Relaxed structures: TaInS2

A uniaxial stress strained TaInS2 along [0001]. Positive strain is tensile. The atoms and the rest of the lattice relaxed, so that the only stress is the imposed one.

TaInS2 (P-6m2), relaxed in r2SCAN (our DFT code):
{"group": "P-6m2", "cell": {"a": 3.313, "c": 8.802}, "sites": [["In", "1a", 0, 0, 0], ["S", "2g", 0, 0, 0.3235], ["Ta", "1d", "1/3", "2/3", 0.5]]}

TaInS2 (P-6m2), relaxed in WC (GPAW):
{"group": "P-6m2", "cell": {"a": 3.281, "c": 8.726}, "sites": [["In", "1a", 0, 0, 0], ["S", "2g", 0, 0, 0.321], ["Ta", "1d", "1/3", "2/3", 0.5]]}

TaInS2 (P-6m2), relaxed in TPSS (VASP):
{"group": "P-6m2", "cell": {"a": 3.307, "c": 8.872}, "sites": [["In", "1a", 0, 0, 0], ["S", "2g", 0, 0, 0.3227], ["Ta", "1d", "1/3", "2/3", 0.5]]}

TaInS2 (P-6m2), relaxed in TM (VASP):
{"group": "P-6m2", "cell": {"a": 3.272, "c": 8.754}, "sites": [["In", "1a", 0, 0, 0], ["S", "2g", 0, 0, 0.3201], ["Ta", "1d", "1/3", "2/3", 0.5]]}

TaInS2 (P-6m2), relaxed in HSE06 (our DFT code):
{"group": "P-6m2", "cell": {"a": 3.297, "c": 8.838}, "sites": [["In", "1a", 0, 0, 0], ["S", "2g", 0, 0, 0.3239], ["Ta", "1d", "1/3", "2/3", 0.5]]}

TaInS2 (P-6m2), relaxed in HSEsol (our DFT code):
{"group": "P-6m2", "cell": {"a": 3.257, "c": 8.66}, "sites": [["In", "1a", 0, 0, 0], ["S", "2g", 0, 0, 0.3201], ["Ta", "1d", "1/3", "2/3", 0.5]]}

TaInS2 (P-6m2), -1.2% uniaxial strain along [0001], relaxed in r2SCAN (our DFT code):
{"group": "P-6m2", "cell": {"a": 3.314, "c": 8.694}, "sites": [["In", "1a", 0, 0, 0], ["S", "2g", 0, 0, 0.3219], ["Ta", "1d", "1/3", "2/3", 0.5]]}

TaInS2 (P-6m2), -1.2% uniaxial strain along [0001], relaxed in PBEsol (our DFT code):
{"group": "P-6m2", "cell": {"a": 3.278, "c": 8.612}, "sites": [["In", "1a", 0, 0, 0], ["S", "2g", 0, 0, 0.3199], ["Ta", "1d", "1/3", "2/3", 0.5]]}

TaInS2 (P-6m2), -1.2% uniaxial strain along [0001], relaxed in WC (GPAW):
{"group": "P-6m2", "cell": {"a": 3.283, "c": 8.622}, "sites": [["In", "1a", 0, 0, 0], ["S", "2g", 0, 0, 0.3196], ["Ta", "1d", "1/3", "2/3", 0.5]]}

TaInS2 (P-6m2), -1.2% uniaxial strain along [0001], relaxed in TPSS (VASP):
{"group": "P-6m2", "cell": {"a": 3.309, "c": 8.764}, "sites": [["In", "1a", 0, 0, 0], ["S", "2g", 0, 0, 0.3212], ["Ta", "1d", "1/3", "2/3", 0.5]]}

TaInS2 (P-6m2), -1.2% uniaxial strain along [0001], relaxed in TM (VASP):
{"group": "P-6m2", "cell": {"a": 3.273, "c": 8.649}, "sites": [["In", "1a", 0, 0, 0], ["S", "2g", 0, 0, 0.3186], ["Ta", "1d", "1/3", "2/3", 0.5]]}

TaInS2 (P-6m2), -1.2% uniaxial strain along [0001], relaxed in HSE06 (our DFT code):
{"group": "P-6m2", "cell": {"a": 3.303, "c": 8.726}, "sites": [["In", "1a", 0, 0, 0], ["S", "2g", 0, 0, 0.3226], ["Ta", "1d", "1/3", "2/3", 0.5]]}

TaInS2 (P-6m2), -1.2% uniaxial strain along [0001], relaxed in HSEsol (our DFT code):
{"group": "P-6m2", "cell": {"a": 3.258, "c": 8.559}, "sites": [["In", "1a", 0, 0, 0], ["S", "2g", 0, 0, 0.3185], ["Ta", "1d", "1/3", "2/3", 0.5]]}

TaInS2 (P-6m2), +1.2% uniaxial strain along [0001], relaxed in r2SCAN (our DFT code):
{"group": "P-6m2", "cell": {"a": 3.313, "c": 8.905}, "sites": [["In", "1a", 0, 0, 0], ["S", "2g", 0, 0, 0.325], ["Ta", "1d", "1/3", "2/3", 0.5]]}

TaInS2 (P-6m2), +1.2% uniaxial strain along [0001], relaxed in PBEsol (our DFT code):
{"group": "P-6m2", "cell": {"a": 3.274, "c": 8.821}, "sites": [["In", "1a", 0, 0, 0], ["S", "2g", 0, 0, 0.3228], ["Ta", "1d", "1/3", "2/3", 0.5]]}

TaInS2 (P-6m2), +1.2% uniaxial strain along [0001], relaxed in WC (GPAW):
{"group": "P-6m2", "cell": {"a": 3.279, "c": 8.831}, "sites": [["In", "1a", 0, 0, 0], ["S", "2g", 0, 0, 0.3225], ["Ta", "1d", "1/3", "2/3", 0.5]]}

TaInS2 (P-6m2), +1.2% uniaxial strain along [0001], relaxed in TPSS (VASP):
{"group": "P-6m2", "cell": {"a": 3.307, "c": 8.976}, "sites": [["In", "1a", 0, 0, 0], ["S", "2g", 0, 0, 0.3242], ["Ta", "1d", "1/3", "2/3", 0.5]]}

TaInS2 (P-6m2), +1.2% uniaxial strain along [0001], relaxed in TM (VASP):
{"group": "P-6m2", "cell": {"a": 3.27, "c": 8.859}, "sites": [["In", "1a", 0, 0, 0], ["S", "2g", 0, 0, 0.3215], ["Ta", "1d", "1/3", "2/3", 0.5]]}

TaInS2 (P-6m2), +1.2% uniaxial strain along [0001], relaxed in HSE06 (our DFT code):
{"group": "P-6m2", "cell": {"a": 3.293, "c": 8.938}, "sites": [["In", "1a", 0, 0, 0], ["S", "2g", 0, 0, 0.3251], ["Ta", "1d", "1/3", "2/3", 0.5]]}

TaInS2 (P-6m2), +1.2% uniaxial strain along [0001], relaxed in HSEsol (our DFT code):
{"group": "P-6m2", "cell": {"a": 3.256, "c": 8.767}, "sites": [["In", "1a", 0, 0, 0], ["S", "2g", 0, 0, 0.3217], ["Ta", "1d", "1/3", "2/3", 0.5]]}

TaInS2 (P-6m2), +2.4% uniaxial strain along [0001], relaxed in r2SCAN (our DFT code):
{"group": "P-6m2", "cell": {"a": 3.313, "c": 9.011}, "sites": [["In", "1a", 0, 0, 0], ["S", "2g", 0, 0, 0.3267], ["Ta", "1d", "1/3", "2/3", 0.5]]}

TaInS2 (P-6m2), +2.4% uniaxial strain along [0001], relaxed in PBEsol (our DFT code):
{"group": "P-6m2", "cell": {"a": 3.273, "c": 8.926}, "sites": [["In", "1a", 0, 0, 0], ["S", "2g", 0, 0, 0.3244], ["Ta", "1d", "1/3", "2/3", 0.5]]}

TaInS2 (P-6m2), +2.4% uniaxial strain along [0001], relaxed in WC (GPAW):
{"group": "P-6m2", "cell": {"a": 3.278, "c": 8.936}, "sites": [["In", "1a", 0, 0, 0], ["S", "2g", 0, 0, 0.3241], ["Ta", "1d", "1/3", "2/3", 0.5]]}

TaInS2 (P-6m2), +2.4% uniaxial strain along [0001], relaxed in TPSS (VASP):
{"group": "P-6m2", "cell": {"a": 3.306, "c": 9.083}, "sites": [["In", "1a", 0, 0, 0], ["S", "2g", 0, 0, 0.3259], ["Ta", "1d", "1/3", "2/3", 0.5]]}

TaInS2 (P-6m2), +2.4% uniaxial strain along [0001], relaxed in TM (VASP):
{"group": "P-6m2", "cell": {"a": 3.269, "c": 8.964}, "sites": [["In", "1a", 0, 0, 0], ["S", "2g", 0, 0, 0.3231], ["Ta", "1d", "1/3", "2/3", 0.5]]}

TaInS2 (P-6m2), +2.4% uniaxial strain along [0001], relaxed in HSE06 (our DFT code):
{"group": "P-6m2", "cell": {"a": 3.291, "c": 9.044}, "sites": [["In", "1a", 0, 0, 0], ["S", "2g", 0, 0, 0.3265], ["Ta", "1d", "1/3", "2/3", 0.5]]}

TaInS2 (P-6m2), +2.4% uniaxial strain along [0001], relaxed in HSEsol (our DFT code):
{"group": "P-6m2", "cell": {"a": 3.255, "c": 8.871}, "sites": [["In", "1a", 0, 0, 0], ["S", "2g", 0, 0, 0.3234], ["Ta", "1d", "1/3", "2/3", 0.5]]}

TaInS2 (P-6m2), +2.4% uniaxial strain along [0001], other dimensions held, relaxed in r2SCAN (our DFT code):
{"group": "P-6m2", "cell": {"a": 3.313, "c": 9.011}, "sites": [["In", "1a", 0, 0, 0], ["S", "2g", 0, 0, 0.3267], ["Ta", "1d", "1/3", "2/3", 0.5]]}

TaInS2 (P-6m2), +2.4% uniaxial strain along [0001], other dimensions held, relaxed in PBEsol (our DFT code):
{"group": "P-6m2", "cell": {"a": 3.276, "c": 8.926}, "sites": [["In", "1a", 0, 0, 0], ["S", "2g", 0, 0, 0.3245], ["Ta", "1d", "1/3", "2/3", 0.5]]}

TaInS2 (P-6m2), +2.4% uniaxial strain along [0001], other dimensions held, relaxed in WC (GPAW):
{"group": "P-6m2", "cell": {"a": 3.281, "c": 8.936}, "sites": [["In", "1a", 0, 0, 0], ["S", "2g", 0, 0, 0.3242], ["Ta", "1d", "1/3", "2/3", 0.5]]}

TaInS2 (P-6m2), +2.4% uniaxial strain along [0001], other dimensions held, relaxed in TPSS (VASP):
{"group": "P-6m2", "cell": {"a": 3.308, "c": 9.083}, "sites": [["In", "1a", 0, 0, 0], ["S", "2g", 0, 0, 0.3259], ["Ta", "1d", "1/3", "2/3", 0.5]]}

TaInS2 (P-6m2), +2.4% uniaxial strain along [0001], other dimensions held, relaxed in TM (VASP):
{"group": "P-6m2", "cell": {"a": 3.272, "c": 8.964}, "sites": [["In", "1a", 0, 0, 0], ["S", "2g", 0, 0, 0.3232], ["Ta", "1d", "1/3", "2/3", 0.5]]}

TaInS2 (P-6m2), +2.4% uniaxial strain along [0001], other dimensions held, relaxed in HSE06 (our DFT code):
{"group": "P-6m2", "cell": {"a": 3.298, "c": 9.044}, "sites": [["In", "1a", 0, 0, 0], ["S", "2g", 0, 0, 0.3269], ["Ta", "1d", "1/3", "2/3", 0.5]]}

TaInS2 (P-6m2), +2.4% uniaxial strain along [0001], other dimensions held, relaxed in HSEsol (our DFT code):
{"group": "P-6m2", "cell": {"a": 3.257, "c": 8.871}, "sites": [["In", "1a", 0, 0, 0], ["S", "2g", 0, 0, 0.3234], ["Ta", "1d", "1/3", "2/3", 0.5]]}
